Relaxed structures: Ta2NbW5

In Ta2NbW5, every Nb atom was replaced by Ti or Hf. Each began in the structure of Ta2NbW5, and the atoms and the lattice relaxed within its symmetry.

Ta2NbW5 (Pmm2), relaxed in MS-B86bl (VASP):
{"group": "Pmm2", "cell": {"a": 5.113, "b": 5.126, "c": 5.106}, "sites": [["Nb", "1c", 0.5, 0, 0.2521], ["Ta", "1a", 0, 0, 0.0008], ["Ta", "1c", 0.5, 0, 0.7471], ["W", "1d", 0.5, 0.5, 0.4997], ["W", "2f", 0.2505, 0.5, 0.9994], ["W", "2g", 0, 0.2519, 0.5007]]}

Ta2NbW5 (Pmm2), relaxed in r2SCAN+SOC (our DFT code):
{"group": "Pmm2", "cell": {"a": 5.133, "b": 5.145, "c": 5.114}, "sites": [["Nb", "1c", 0.5, 0, 0.2521], ["Ta", "1a", 0, 0, 0.0013], ["Ta", "1c", 0.5, 0, 0.7471], ["W", "1d", 0.5, 0.5, 0.4993], ["W", "2f", 0.2505, 0.5, 0.9991], ["W", "2g", 0, 0.252, 0.501]]}

Ta2NbW5 (Pmm2), relaxed in HSE06 (our DFT code):
{"group": "Pmm2", "cell": {"a": 5.12, "b": 5.135, "c": 5.109}, "sites": [["Nb", "1c", 0.5, 0, 0.2526], ["Ta", "1a", 0, 0, 0.0013], ["Ta", "1c", 0.5, 0, 0.747], ["W", "1d", 0.5, 0.5, 0.4991], ["W", "2f", 0.2504, 0.5, 0.9993], ["W", "2g", 0, 0.2517, 0.5007]]}

Ta2TiW5 (Pmm2), relaxed in PBEsol (our DFT code):
{"group": "Pmm2", "cell": {"a": 5.084, "b": 5.097, "c": 5.058}, "sites": [["Ta", "1a", 0, 0, 0.0045], ["Ta", "1c", 0.5, 0, 0.7453], ["Ti", "1c", 0.5, 0, 0.2507], ["W", "1d", 0.5, 0.5, 0.4967], ["W", "2f", 0.2512, 0.5, 0.9986], ["W", "2g", 0, 0.2516, 0.5027]]}

Ta2TiW5 (Pmm2), relaxed in r2SCAN+SOC (our DFT code):
{"group": "Pmm2", "cell": {"a": 5.112, "b": 5.127, "c": 5.083}, "sites": [["Ta", "1a", 0, 0, 0.005], ["Ta", "1c", 0.5, 0, 0.745], ["Ti", "1c", 0.5, 0, 0.2506], ["W", "1d", 0.5, 0.5, 0.4962], ["W", "2f", 0.2511, 0.5, 0.998], ["W", "2g", 0, 0.2516, 0.5035]]}

Ta2TiW5 (Pmm2), relaxed in HSE06 (our DFT code):
{"group": "Pmm2", "cell": {"a": 5.104, "b": 5.117, "c": 5.081}, "sites": [["Ta", "1a", 0, 0, 0.0046], ["Ta", "1c", 0.5, 0, 0.7444], ["Ti", "1c", 0.5, 0, 0.2509], ["W", "1d", 0.5, 0.5, 0.4964], ["W", "2f", 0.2514, 0.5, 0.9984], ["W", "2g", 0, 0.2516, 0.5034]]}

Ta2HfW5 (Pmm2), relaxed in PBEsol (our DFT code):
{"group": "Pmm2", "cell": {"a": 5.112, "b": 5.125, "c": 5.157}, "sites": [["Hf", "1c", 0.5, 0, 0.2512], ["Ta", "1a", 0, 0, 0.9978], ["Ta", "1c", 0.5, 0, 0.7463], ["W", "1d", 0.5, 0.5, 0.5025], ["W", "2f", 0.2502, 0.5, 0.0012], ["W", "2g", 0, 0.2526, 0.4999]]}

Ta2HfW5 (Pmm2), relaxed in MS-B86bl (VASP):
{"group": "Pmm2", "cell": {"a": 5.124, "b": 5.138, "c": 5.165}, "sites": [["Hf", "1c", 0.5, 0, 0.2512], ["Ta", "1a", 0, 0, 0.9977], ["Ta", "1c", 0.5, 0, 0.7463], ["W", "1d", 0.5, 0.5, 0.5025], ["W", "2f", 0.2503, 0.5, 0.0013], ["W", "2g", 0, 0.2527, 0.4998]]}

Ta2HfW5 (Pmm2), relaxed in r2SCAN+SOC (our DFT code):
{"group": "Pmm2", "cell": {"a": 5.143, "b": 5.155, "c": 5.181}, "sites": [["Hf", "1c", 0.5, 0, 0.2511], ["Ta", "1a", 0, 0, 0.9979], ["Ta", "1c", 0.5, 0, 0.746], ["W", "1d", 0.5, 0.5, 0.5024], ["W", "2f", 0.2501, 0.5, 0.0009], ["W", "2g", 0, 0.2526, 0.5004]]}

Ta2HfW5 (Pmm2), relaxed in HSE06 (our DFT code):
{"group": "Pmm2", "cell": {"a": 5.136, "b": 5.147, "c": 5.187}, "sites": [["Hf", "1c", 0.5, 0, 0.2512], ["Ta", "1a", 0, 0, 0.9979], ["Ta", "1c", 0.5, 0, 0.7453], ["W", "1d", 0.5, 0.5, 0.5021], ["W", "2f", 0.2501, 0.5, 0.001], ["W", "2g", 0, 0.2525, 0.5007]]}
